Computed properties of FeNiCdZn (Pmm2)

The starting structure is that of CoZn (P-6m2), with half of the Zn replaced by Cd and Co replaced by equal parts of Fe and Ni in one ordered arrangement.

Method
VASP relaxed the cell in PBE, with PBE PAW potentials (Fe, Ni, Zn, Cd), a 450 eV cutoff, Gaussian smearing of 0.1 eV. A copy was also relaxed with the machine-learned potential MACE-MPA-0.

Computing times, on virtual CPUs of a shared server
Method | k-points | One run
PBE (VASP) | 12×8×7 | 4.1 min on 1 CPU
MACE-MPA-0 | n/a | under 1 s on 1 CPU
One run is the wall time to compute the 4-atom cell from scratch, at fixed geometry with those k-points, plus any analysis of its bands, orbitals and charges, which differs between methods.

The density of states is a broadened average over interpolated bands, and can be 20% or more from the value at the Fermi level itself. The Fermi velocity is from interpolated bands, which at times puts it 10 to 20% too low. Bulk FeNiCdZn was computed with parallel spins. At its relaxed geometry under PBE, one antiparallel start ends within 15 meV per magnetic atom, so the true order is left open.

Structure
Orthorhombic, Pmm2 (No. 25), with a = 2.754 Å, b = 4.373 Å, c = 4.779 Å
Fe 1d (1/2, 1/2, 0.471)
Ni 1b (0, 1/2, 0.020)
Zn 1a (0, 0, 0.337)
Cd 1c (1/2, 0, 0.838)

Stability
At 0 K, MACE-MPA-0 finds it unstable, with imaginary vibration in a supercell of 64 atoms (down to 39i cm⁻¹). In PBE it is unstable against its elements.

Properties
Property | Method and value
Formation energy (eV/atom) | PBE gives 0.164, MACE-MPA-0 gives 0.165
Spin moment per atom (μB) | PBE gives 0.74
Volume per atom (Å³) | PBE gives 14.39, MACE-MPA-0 gives 14.52
Bulk modulus (GPa) | MACE-MPA-0 gives 104
Density of states at E_F (states/eV per atom) | PBE gives 0.62
Mean Fermi velocity (10⁵ m/s) | PBE gives 3.5

It has no band gap in PBE, and the states at the Fermi level are mainly Fe d and Ni d. LDA in the program GPAW has no result, as it didn't converge within the allowed steps.